Relaxed structures: CoNiInSb

In CoNiInSb, every Ni atom was replaced by Pd or Ag. Each began in the structure of CoNiInSb, and the atoms and the lattice relaxed within its symmetry.

CoNiInSb (Pmn21), relaxed in PBEsol (VASP):
{"group": "Pmn2_1", "cell": {"a": 3.93, "b": 6.012, "c": 5.314}, "sites": [["Co", "2a", 0, 0.2481, 0.6527], ["In", "2a", 0, 0.4367, 0.1319], ["Ni", "2a", 0, 0.7941, 0.839], ["Sb", "2a", 0, 0.9148, 0.3764]]}

CoAgInSb (Pmn21), relaxed in PBEsol (VASP):
{"group": "Pmn2_1", "cell": {"a": 3.242, "b": 6.88, "c": 6.738}, "sites": [["Ag", "2a", 0, 0.7668, 0.807], ["Co", "2a", 0, 0.1782, 0.6459], ["In", "2a", 0, 0.5187, 0.1349], ["Sb", "2a", 0, 0.8945, 0.4122]]}

CoAgInSb (Pmn21), held on the lattice of CoNiInSb, relaxed in PBEsol (VASP):
{"group": "Pmn2_1", "cell": {"a": 3.93, "b": 6.011, "c": 5.314}, "sites": [["Ag", "2a", 0, 0.7876, 0.8426], ["Co", "2a", 0, 0.2486, 0.6627], ["In", "2a", 0, 0.4352, 0.1238], ["Sb", "2a", 0, 0.9016, 0.3709]]}
